Relaxed structures: GeSi9

One point defect at a time was put into GeSi9: Si vacancy (site 3 of 9); Si vacancy (site 5 of 9); H interstitial. The perfect cell has 30 atoms. Its lattice was held, and the atoms relaxed.

GeSi9 (P1), relaxed in PBEsol (GPAW):
30
Lattice="-5.7944 -3.3454 -0.0019 -5.7964 3.3489 -0.001 1.9282 -1.1185 -15.7578" pbc="T T T"
Si -3.866 -2.232 -14.962
Si -5.799 1.115 -14.962
Si -1.936 1.114 -14.961
Si -7.731 0 -14.185
Si -3.867 -0.001 -14.184
Si -0.004 -0.002 -14.183
Si -7.729 0 -11.83
Si -3.866 -0.001 -11.829
Si -0.002 -0.002 -11.829
Si -5.798 -1.116 -11.052
Si -1.934 -1.117 -11.051
Si -3.867 2.231 -11.051
Si -5.797 -1.115 -8.696
Si -1.933 -1.116 -8.695
Si -3.866 2.232 -8.695
Si -3.865 -2.232 -7.923
Si -5.798 1.116 -7.923
Si -1.935 1.115 -7.922
Ge -3.864 -2.231 -5.516
Ge -5.797 1.117 -5.516
Ge -1.933 1.116 -5.515
Si -7.729 0.002 -4.685
Si -3.865 0 -4.684
Si -0.001 -0.001 -4.683
Si -7.728 0.002 -2.337
Si -3.864 0.001 -2.336
Si -0.001 0 -2.335
Si -5.796 -1.114 -1.559
Si -1.933 -1.115 -1.558
Si -3.865 2.233 -1.558

A neutral Si vacancy (site 3 of 9) in GeSi9 (P1), 30-atom cell, relaxed in PBEsol (GPAW):
29
Lattice="-5.7944 -3.3454 -0.0019 -5.7964 3.3489 -0.001 1.9282 -1.1185 -15.7578" pbc="T T T"
Si -3.917 -2.202 -15.055
Si -7.734 -2.199 -15.013
Si -5.828 1.104 -15.012
Si -7.769 0.023 -14.214
Si -3.878 0.014 -14.229
Si -0.022 0.001 -14.228
Si -7.726 -0.002 -11.809
Si -3.852 0 -11.834
Si 0.004 -0.014 -11.833
Si -5.771 -1.131 -11.028
Si -1.926 -1.116 -11.017
Si -3.865 2.223 -11.017
Si -5.728 -1.156 -8.624
Si -1.893 -1.137 -8.62
Si -3.829 2.205 -8.62
Si -3.773 -2.286 -7.766
Si -7.68 -2.23 -7.842
Si -5.775 1.071 -7.841
Ge -7.648 -1.92 -5.395
Ge -6.024 0.893 -5.393
Ge -3.543 -2.417 -5.248
Si 0.009 -0.069 -4.742
Si -3.8 0.024 -4.743
Si -7.844 0.071 -2.613
Si -0.073 0.027 -2.394
Si -3.922 0.052 -2.395
Si -5.904 -1.051 -1.717
Si -9.704 -1.052 -1.649
Si -2.006 -1.106 -1.646

A neutral Si vacancy (site 5 of 9) in GeSi9 (P1), 30-atom cell, relaxed in PBEsol (GPAW):
29
Lattice="-5.7944 -3.3454 -0.0019 -5.7964 3.3489 -0.001 1.9282 -1.1185 -15.7578" pbc="T T T"
Si -7.717 -2.231 -14.971
Si -3.885 -2.235 -14.967
Si -5.827 1.098 -14.94
Si -3.874 0.001 -14.167
Si -7.782 -0.025 -14.14
Si -0.01 -0.018 -14.143
Si -0.098 -0.08 -11.751
Si -3.972 -0.046 -11.77
Si -7.896 -0.091 -11.744
Si -5.92 -1.162 -11.014
Si -2.04 -1.2 -10.991
Si -4.045 2.123 -10.812
Si -6.006 -0.984 -8.664
Si -1.909 -1.383 -8.642
Si -4.131 2.064 -8.331
Si -4.024 -2.209 -7.922
Si -1.986 0.96 -7.924
Ge -5.52 1.283 -5.947
Ge -7.56 -2.17 -5.538
Ge -3.739 -2.11 -5.535
Si -7.493 0.146 -4.923
Si -5.634 -3.321 -4.728
Si -3.762 0.137 -4.738
Si -7.614 0.077 -2.489
Si -5.72 -3.325 -2.356
Si -3.807 0.064 -2.369
Si -9.553 -1.051 -1.606
Si -5.743 -1.07 -1.602
Si -1.879 -1.085 -1.584
